Crystal record: Sm2HfMn16 (R3m)

The starting structure is that of La2TiCo16 (R3m), with La replaced by Sm, Co replaced by Mn, and Ti replaced by Hf.

VASP relaxed the atoms and the lattice in PBE, with PBE PAW potentials (Mn_pv, Sm_3, Hf_pv), a 520 eV cutoff, Gaussian smearing of 0.1 eV and 4×4×4 k-points along the computed cell's own vectors. The spins are collinear and spin–orbit coupling is left out, so no moment has an orbital part. An atom's moment is the part within a sphere round it, so the atoms' moments needn't add up to the cell's. In a test, such moments on V to Ni lay typically 0.2 to 0.4 μB from measured ordered moments.

Computing times, on virtual CPUs of a shared server
Method | k-points | Work | Runs | Total CPU time
PBE (VASP) | 4×4×4 | 1 cell of 19 atoms, relaxed | 3 | 2.5 h
A total includes any relaxation, mostly from another method's geometry, and further runs for band edges, spin states, other properties or references, whose cells and meshes can differ.

The 4f electrons of Sm are frozen in the core, as in Sm³⁺, so no computed moment includes theirs. By Hund's rules the free ion has 0.71 μB, from spin and orbit together, and a crystal's field can lower that. The PBE formation energy is against the pure elements, each relaxed by the same method, and has no fitted corrections. In a test on known compounds, such values lay typically 0.05 eV per atom from measured enthalpies, and over 0.18 in one case of ten.

Property | Method and value
Net spin moment of the 19-atom cell, without the 4f electrons of Sm | PBE gives 6.48 μB
Formation energy | PBE gives 0.058 eV/atom
Volume | PBE gives 13.98 Å³ per atom

In PBE the state given has antiparallel spins that don't cancel, and no gap or one of under 0.1 eV. Its spins started with sizes of 4 μB on Mn. The crystal was relaxed from a start with parallel spins. No other order was tried, so the true one is left open. The relaxation kept the symmetry of the atoms and their starting spins. Any distortions of under 0.02 Å were then averaged out.

As the formation energy is positive, the crystal is unstable against its elements in this method.

The crystal is trigonal (R3m). Its 19-atom cell in POSCAR format:
Sm2HfMn16
1.0
4.4059 2.5438 3.9486
-4.4059 2.5438 3.9486
0 -5.0875 3.9486
Mn Sm Hf
16 2 1
Direct
0.2759 0.7207 0.9972
0.7207 0.9972 0.2759
0.9972 0.2759 0.7207
0.2759 0.9972 0.7207
0.9972 0.7207 0.2759
0.7207 0.2759 0.9972
0.9956 0.9956 0.5078
0.9956 0.5078 0.9956
0.5078 0.9956 0.9956
0.8694 0.3611 0.3611
0.3611 0.3611 0.8694
0.3611 0.8694 0.3611
0.1266 0.6464 0.6464
0.6464 0.6464 0.1266
0.6464 0.1266 0.6464
0.89 0.89 0.89
0.6456 0.6456 0.6456
0.362 0.362 0.362
0.1049 0.1049 0.1049

Spin moments in μB, without the 4f electrons of Sm, in the same order of atoms:
PBE: −1.26 −1.26 −1.26 −1.26 −1.26 −1.26 0.68 0.68 0.68 2.43 2.43 2.43 2.44 2.44 2.44 −2.43 −0.10 −0.14 0.01